ScPd5Sb (P4/mmm)

ScPd5Sb was built from ScPd5As (P4/mmm) by replacing As by Sb.

Structure relaxed by r2SCAN in our DFT code. Relaxed separately: the hybrid HSE06 (our DFT code) and PBEsol (our DFT code).

Computing times, on virtual CPUs of a shared Intel Xeon server
Method | k-points | One run
r2SCAN (our DFT code) | 10×10×6 | 2 min on 1 CPU
PBEsol (our DFT code) | 10×10×6 | 76 s on 1 CPU
mBEEF (VASP) | 10×10×6 | not given
r2SCAN+D3(BJ) (our DFT code) | 10×10×6 | 69 s on 1 CPU
HSE06 (our DFT code) | 8×8×5 | 88 s on 6 CPUs
HSE12s+SOC (our DFT code) | 8×8×5 | 6.4 min on 16 CPUs
One run is the wall time to compute the 7-atom cell from scratch, at fixed geometry with those k-points, plus any analysis of its bands, orbitals and charges, which differs between methods.

The resistivity is only the part that phonons cause in a perfect, ordered crystal, by the Boltzmann equation with harmonic phonons and no thermal expansion. In tests, half of 74 compounds measured 1.1 to 2 times r2SCAN's value, or 1.2 to 2.1 times PBEsol's, in part from their defects. A quarter measured more, carbides often several times as much, and a few about a third less than was computed. The mean over directions is the inverse of the mean conductivity, and is near a polycrystal's value. HSE06 tends to make a metal's bands too wide and its moments too large, so a GGA is often nearer to measurement. The density of states is a broadened average over interpolated bands, and can be 20% or more from the value at the Fermi level itself.

data_ScPd5Sb
_symmetry_space_group_name_H-M 'P4/mmm'
_symmetry_Int_Tables_number 123
_cell_length_a 4.047
_cell_length_b 4.047
_cell_length_c 7.324
_cell_angle_alpha 90
_cell_angle_beta 90
_cell_angle_gamma 90
loop_
_atom_site_label
_atom_site_fract_x
_atom_site_fract_y
_atom_site_fract_z
Sc1 0 0 0
Sb1 0.5 0.5 0.5
Pd1 0.5 0.5 0
Pd2 0 0.5 0.265

Formation energy (eV/atom): r2SCAN gives −0.725, HSE06 gives −0.907, PBEsol gives −0.702
Volume per atom (Å³): r2SCAN gives 17.14, HSE06 gives 17.09, PBEsol gives 16.75
Resistivity from phonons at 300 K (mean over directions), in μΩ cm: r2SCAN gives 16.1, PBEsol gives 17.1
Bulk modulus (GPa): PBEsol gives 157
Density of states at E_F (states/eV per atom): r2SCAN gives 0.21, HSE06 gives 0.15, PBEsol gives 0.21

It has no band gap in r2SCAN. It has none in HSE06 or HSE12s+SOC either.

At 0 K, r2SCAN finds no imaginary vibration in a supercell of 126 atoms.